Trigonal MnCo3PbGe3 from first principles

MnCo3PbGe3 was derived from MnCo3PbSi3 (R3; itself made from CoSi by substitution) by replacing Si by Ge.

Method
PBEsol: plane-wave DFT (GPAW), gave the structure
MACE-MPA-0: machine-learned potential, relaxed for itself

Computing times, on virtual CPUs of a shared server
Method | k-points | One run
PBEsol (GPAW) | 8×8×8 | 3.8 min on 8 CPUs
MACE-MPA-0 | n/a | under 1 s on 1 CPU
One run is the wall time to compute the 8-atom cell from scratch, at fixed geometry with those k-points, plus any analysis of its bands, orbitals and charges, which differs between methods.

The density of states is a broadened average over interpolated bands, and can be 20% or more from the value at the Fermi level itself. The formation energy's elemental references include antiferromagnetic fcc Mn. Bulk MnCo3PbGe3 was computed with parallel spins. At its relaxed geometry under PBEsol, one antiparallel start ends about 50 meV per magnetic atom higher, and no other order was tried.

Structure
Trigonal, R3 (No. 146, hexagonal axes), with a = 6.643 Å, c = 8.594 Å
Ge 9b (0.1183, 0.3980, 0.055)
Mn 3a (0, 0, 0.148)
Co 9b (0.3218, 0.4117, 0.281)
Pb 3a (0, 0, 0.843)

Stability
At 0 K, MACE-MPA-0 finds a vibration that is very soft or unstable.

Properties
Property | Method and value
Formation energy (eV/atom) | PBEsol gives 0.014, MACE-MPA-0 gives 0.052
Spin moment per atom (μB) | PBEsol gives 0.29
Volume per atom (Å³) | PBEsol gives 13.68, MACE-MPA-0 gives 14.48
Bulk modulus (GPa) | MACE-MPA-0 gives 101
Density of states at E_F (states/eV per atom) | PBEsol gives 0.70

It has no band gap in PBEsol, and the states at the Fermi level are mainly Co d and Mn d.